Relaxed structures: CoGe

Films of CoGe with (100) faces were cut to different thicknesses. Each has the bulk's composition, and bare surfaces. The in-plane lattice was held at the bulk's, and all atoms relaxed.

The (100) surface of CoGe (C2/m), 5.8 Å film, relaxed in PBE (GPAW):
8
Lattice="4.9317 0 0 0 3.7614 0 0 0 17.5395" pbc="T T F"
Co 2.735 1.881 6.571
Ge 0.269 1.881 6.655
Ge 2.735 0 7.911
Co 1.502 1.881 8.77
Co 3.967 1.881 8.77
Ge 0.269 0 9.629
Ge 2.735 1.881 10.884
Co 0.269 1.881 10.969

The (100) surface of CoGe (C2/m), 11.6 Å film, relaxed in PBE (GPAW):
16
Lattice="4.9317 0 0 0 3.7614 0 0 0 23.3245" pbc="T T F"
Ge 0.245 1.881 6.637
Co 2.754 1.881 6.555
Ge 2.728 0 7.89
Co 1.459 1.881 8.714
Co 3.927 1.881 8.796
Ge 0.279 0 9.561
Ge 2.698 1.881 10.886
Co 0.268 1.881 11.028
Co 1.771 0 12.296
Ge 4.273 0 12.438
Ge 1.76 1.881 13.764
Co 3.043 0 14.528
Co 0.58 0 14.611
Ge 4.242 1.881 15.434
Ge 1.794 0 16.688
Co 4.217 0 16.77

The (100) surface of CoGe (C2/m), 17.4 Å film, relaxed in PBE (GPAW):
24
Lattice="4.9317 0 0 0 3.7614 0 0 0 29.1096" pbc="T T F"
Ge 0.251 1.881 6.633
Co 2.759 1.881 6.553
Ge 2.736 0 7.888
Co 1.465 1.881 8.712
Co 3.934 1.881 8.792
Ge 0.285 0 9.558
Ge 2.7 1.881 10.88
Co 0.27 1.881 11.028
Co 1.776 0 12.286
Ge 4.254 0 12.429
Ge 1.748 1.881 13.749
Co 0.537 0 14.555
Co 3.003 0 14.555
Ge 4.259 1.881 15.361
Ge 1.753 0 16.68
Co 4.23 0 16.823
Co 0.805 1.881 18.081
Ge 3.306 1.881 18.23
Ge 0.79 0 19.551
Co 2.072 1.881 20.317
Co 4.541 1.881 20.398
Ge 3.271 0 21.222
Ge 0.824 1.881 22.476
Co 3.248 1.881 22.557
